Computed properties of LaHfNi2 (Amm2)

This crystal was built from LaScNi2 (Amm2) by replacing Sc by Hf.

Method
We optimised the atoms and lattice with plane-wave r2SCAN in our DFT code, keeping the symmetry. For comparison we relaxed it with the hybrid HSE06 (our DFT code).

Computing times, on virtual CPUs of a shared AMD EPYC server
Method | k-points | One run
r2SCAN (our DFT code) | 9×12×12 | 77 s on 1 CPU
r2SCAN (our DFT code, second run) | 9×12×12 | 56 s on 1 CPU
HSE06 (our DFT code) | 7×10×10 | 62 s on 6 CPUs
PBEsol+DMFT (w2dynamics) | 10×8×10 | not given
One run is the wall time to compute the 4-atom cell from scratch, at fixed geometry with those k-points, plus any analysis of its bands, orbitals and charges, which differs between methods. DMFT's k-points and times are for primitive cells, which can have fewer atoms, and one run covers its bands and all the iterations of its loop.

The properties listed below are for a state with no moment on Ni. The plasma energy is the unscreened one, from the bands' slopes on the Fermi surface, which was sampled on a fine grid of its own, and not on the k-mesh. It is not the plasmon's energy, which is shifted by transitions between bands. Among metals that have been measured, Drude fits to optical data mostly come within 10% of such values for simple and noble metals. They are up to about 40% lower for transition metals and their compounds, and lower still for strongly correlated ones. The mean over directions is a root mean square. Spin-orbit coupling can matter with Hf: in tests on metals with 5d elements, it lowered the plasma energy by 5% typically and 17% at most. The product ρλ of resistivity and mean free path follows from the Fermi surface alone, which was sampled on a fine grid of its own, and not on the k-mesh. It assumes one mean free path λ for all electrons, and gives neither ρ nor λ by itself. The smaller it is, the less resistivity a thin film's or wire's surfaces add. As a guide to real films it is rough: among metals that have been measured, fits to resistivity against thickness match it for some, and are larger for most, at times tenfold. The mean over directions is a harmonic one. Spin-orbit coupling can matter with Hf: in tests on W and Pt, it raised ρλ by 10 to 25%. HSE06 tends to make a metal's bands too wide and its moments too large, so a GGA is often nearer to measurement.

Properties
Method | Formation energy (eV/atom) | Volume per atom (Å³) | Drude plasma energy (mean over directions), in eV | Resistivity times mean free path, ρλ (mean over directions), in 10⁻¹⁶ Ω m²
r2SCAN | −0.239 | 19.01 | 4.11 | 12.6
HSE06 | −0.255 | 19.13 | n/a | n/a

It has no band gap in r2SCAN. It has none in HSE06 either. GAM in the program VASP disagrees on the formation energy, giving −0.096 eV/atom. Dynamical mean-field theory (PBEsol+DMFT in w2dynamics; U = 8.5 eV and J = 0.93 eV on Ni d; no 4f states) describes the paramagnet at 600 K. Such results depend on U and J. The paramagnet is a Fermi liquid. It has a mass enhancement of 1.1 and no large unscreened d moment.

Stability
At 0 K, PBEsol in our DFT code finds an imaginary vibration in a supercell of 192 atoms, which may only come from too few k-points.

Structure
The crystal is orthorhombic (Amm2). Its primitive cell in fractional coordinates:
a, b, c = 4.292, 5.418, 5.418 Å; α, β, γ = 37.13°, 90°, 90°
Hf 0.5 0.7276 0.7276
Ni 0 0.2683 0.2683
Ni 0.5 0.4221 0.4221
La 0 0.0002 0.0002